Monoclinic HfMoSn2S8 from first principles

This crystal was modelled from HfZrSn2S8 (C2/m; itself made from SnS2 by substitution) by replacing Zr by Mo.

How was it computed?
The geometry is from r2SCAN (our DFT code, 500 eV cutoff) under symmetry constraints. Values from PBEsol (our DFT code) and the machine-learned potential MACE-MPA-0 follow a separate relaxation.

Computing times, on virtual CPUs of a shared AMD EPYC server
Method | k-points | One run
r2SCAN (our DFT code) | 5×5×5 | 83 s on 1 CPU
r2SCAN (GPAW) | 5×5×5 | not given
PBEsol (our DFT code) | 5×5×5 | 60 s on 1 CPU
mBEEF (VASP) | 5×5×5 | not given
HSE06 (our DFT code) | 3×3×3 | 58 s on 2 CPUs
MACE-MPA-0 | n/a | under 1 s on 1 CPU
One run is the wall time to compute the 12-atom cell from scratch, at fixed geometry with those k-points, plus any analysis of its bands, orbitals and charges, which differs between methods.

The formation energy's elemental references include the S8 molecule. The density of states is a broadened average over interpolated bands, and can be 20% or more from the value at the Fermi level itself.

Where are the atoms?
Monoclinic, C2/m (No. 12), with a = 12.616 Å, b = 7.418 Å, c = 7.089 Å, β = 123.3°
S 4i (0.2704, 0, 0.269), 8j (0.0029, 0.264, 0.264), 4i (0.7423, 0, 0.234)
Mo 2d (0, 1/2, 1/2)
Sn 4f (1/4, 1/4, 1/2)
Hf 2b (0, 1/2, 0)

What does the calculation predict?
Property | r2SCAN | PBEsol | MACE-MPA-0
Formation energy (eV/atom) | −0.793 | −0.698 | −0.692
Volume per atom (Å³) | 23.12 | 22.33 | 23.02
Bulk modulus (GPa) | n/a | 36 | 35
Density of states within 0.4 eV of E_F (states/eV per atom) | 0.43 | 0.45 | n/a
Shear modulus (GPa) | n/a | 23 | 21
Debye temperature from elasticity (K) | n/a | 260 | 247
Highest phonon at Γ (cm⁻¹) | n/a | 337 | 315

It has no band gap in r2SCAN, and the states at the Fermi level are mainly Mo d and S p.

What is known of its stability?
At 0 K, PBEsol finds it unstable, with imaginary vibration at the zone centre (down to 65i cm⁻¹).